Relaxed structures: Sr3Al2SnGe

In Sr3Al2SnGe, every Al atom was replaced by Si, Ga, Cd or In. Each began in the structure of Sr3Al2SnGe, and the atoms and the lattice relaxed within its symmetry.

Sr3Al2SnGe (Imm2), relaxed in PBEsol (VASP):
{"group": "Imm2", "cell": {"a": 4.334, "b": 4.839, "c": 19.505}, "sites": [["Al", "2b", 0, 0.5, 0.7572], ["Al", "2b", 0, 0.5, 0.887], ["Ge", "2a", 0, 0, 0.4592], ["Sn", "2a", 0, 0, 0.1768], ["Sr", "2a", 0, 0, 0.0006], ["Sr", "2a", 0, 0, 0.6319], ["Sr", "2b", 0, 0.5, 0.3213]]}

Sr3Si2SnGe (Imm2), unstable to distortion according to a learned potential, relaxed in PBEsol (VASP):
{"group": "Imm2", "cell": {"a": 4.211, "b": 4.774, "c": 18.901}, "sites": [["Ge", "2a", 0, 0, 0.4581], ["Si", "2b", 0, 0.5, 0.7603], ["Si", "2b", 0, 0.5, 0.8856], ["Sn", "2a", 0, 0, 0.1766], ["Sr", "2a", 0, 0, 0.6342], ["Sr", "2a", 0, 0, 0.9977], ["Sr", "2b", 0, 0.5, 0.3216]]}

Sr3Ga2SnGe (Imm2), relaxed in PBEsol (VASP):
{"group": "Imm2", "cell": {"a": 4.309, "b": 4.792, "c": 19.246}, "sites": [["Ga", "2b", 0, 0.5, 0.7593], ["Ga", "2b", 0, 0.5, 0.8851], ["Ge", "2a", 0, 0, 0.4585], ["Sn", "2a", 0, 0, 0.1782], ["Sr", "2a", 0, 0, 0.6332], ["Sr", "2a", 0, 0, 0.9986], ["Sr", "2b", 0, 0.5, 0.3212]]}

Sr3Cd2SnGe (Imm2), relaxed in PBEsol (VASP):
{"group": "Imm2", "cell": {"a": 4.583, "b": 4.655, "c": 20.137}, "sites": [["Cd", "2b", 0, 0.5, 0.6109], ["Cd", "2b", 0, 0.5, 0.7463], ["Ge", "2a", 0, 0, 0.5385], ["Sn", "2a", 0, 0, 0.8249], ["Sr", "2a", 0, 0, 0.3724], ["Sr", "2a", 0, 0, 0.9963], ["Sr", "2b", 0, 0.5, 0.1766]]}

Sr3In2SnGe (Imm2), relaxed in PBEsol (VASP):
{"group": "Imm2", "cell": {"a": 4.463, "b": 4.859, "c": 20.259}, "sites": [["Ge", "2a", 0, 0, 0.4669], ["In", "2b", 0, 0.5, 0.7539], ["In", "2b", 0, 0.5, 0.8897], ["Sn", "2a", 0, 0, 0.1699], ["Sr", "2a", 0, 0, 0.0023], ["Sr", "2a", 0, 0, 0.6305], ["Sr", "2b", 0, 0.5, 0.3209]]}

Sr3In2SnGe (Imm2), held on the lattice of Sr3Al2SnGe, relaxed in r2SCAN (VASP):
{"group": "Imm2", "cell": {"a": 4.363, "b": 4.935, "c": 19.595}, "sites": [["Ge", "2a", 0, 0, 0.4686], ["In", "2b", 0, 0.5, 0.7539], ["In", "2b", 0, 0.5, 0.8905], ["Sn", "2a", 0, 0, 0.1682], ["Sr", "2a", 0, 0, 0.0015], ["Sr", "2a", 0, 0, 0.631], ["Sr", "2b", 0, 0.5, 0.3205]]}

Sr3In2SnGe (Imm2), held on the lattice of Sr3Al2SnGe, relaxed in PBEsol (VASP):
{"group": "Imm2", "cell": {"a": 4.334, "b": 4.839, "c": 19.505}, "sites": [["Ge", "2a", 0, 0, 0.469], ["In", "2b", 0, 0.5, 0.7538], ["In", "2b", 0, 0.5, 0.8904], ["Sn", "2a", 0, 0, 0.1678], ["Sr", "2a", 0, 0, 0.0021], ["Sr", "2a", 0, 0, 0.6305], ["Sr", "2b", 0, 0.5, 0.3206]]}
